Trigonal MgVN2 from first principles

This crystal was built from ZnTiN2 (P3m1) by replacing Zn by Mg, then replacing Ti by V.

Our DFT code relaxed the cell in r2SCAN, with our DFT code's soft PAW datasets, plane waves to 500 eV, Gaussian smearing of 0.1 eV. A copy was also relaxed with PBEsol (our DFT code) and the machine-learned potential MACE-MPA-0.

Computing times, on virtual CPUs of a shared AMD EPYC server
Method | k-points | One run
r2SCAN (our DFT code) | 13×13×7 | 51 s on 1 CPU
PBEsol (our DFT code) | 13×13×7 | 30 s on 1 CPU
SCAN (GPAW) | 13×13×7 | not given
r2SCAN+SOC (VASP) | 13×13×7 | not given
HSE06 (our DFT code) | 12×12×7 | 65 s on 6 CPUs
RPA@PBEsol (VASP) | n/a | not given
MACE-MPA-0 | n/a | under 1 s on 1 CPU
One run is the wall time to compute the 4-atom cell from scratch, at fixed geometry with those k-points, plus any analysis of its bands, orbitals and charges, which differs between methods. The RPA's time for a cell covers about twenty starts of its program, on the primitive cell and several k-meshes, which count as one run.

A machine-learned potential finds that this structure, once disturbed, distorts and gains at least 190 meV per atom. r2SCAN tends to overstate a metal's moments. The Fermi velocity is from interpolated bands, which at times puts it 10 to 20% too low. The density of states is a broadened average over interpolated bands, and can be 20% or more from the value at the Fermi level itself. Bulk MgVN2 was computed with parallel spins. At its relaxed geometry under PBEsol, the lower of two antiparallel starts ends within 15 meV per magnetic atom, so the true order is left open.

The crystal is trigonal (P3m1). Its primitive cell in POSCAR format:
MgVN2
1.0
3.0113 0 0
-1.5057 2.6079 0
0 0 5.2654
N V Mg
2 1 1
Direct
0 0 0.6234
0.6667 0.3333 0.2096
0.3333 0.6667 0.4504
0 0 0.0029

Property | Method and value
Formation energy (eV/atom) | r2SCAN gives −0.962, PBEsol gives −0.854, MACE-MPA-0 gives −0.851
Spin moment per atom (μB) | r2SCAN gives 0.25, PBEsol gives 0.25
Volume per atom (Å³) | r2SCAN gives 10.34, PBEsol gives 10.21, MACE-MPA-0 gives 10.51
Density of states at E_F (states/eV per atom) | r2SCAN gives 0.34, PBEsol gives 0.41
Highest phonon at Γ (cm⁻¹) | PBEsol gives 679, MACE-MPA-0 gives 583
Mean Fermi velocity (10⁵ m/s) | r2SCAN gives 1.2, PBEsol gives 1.2

It has no band gap in r2SCAN, and the states at the Fermi level are mainly V d and N p. r2SCAN-L in the program VASP has no result, as it failed a test of convergence.

At 0 K, r2SCAN finds a vibration that is very soft or unstable. The RPA's numerical error is about 5 meV per atom in a crystal with a clear gap and 15 in one without (40 in a magnetic metal), or at times three times that, so it doesn't resolve smaller differences. In RPA@PBEsol (VASP), at the r2SCAN geometry and so with some strain energy, this crystal's formation energy from the elements is −0.773 eV/atom.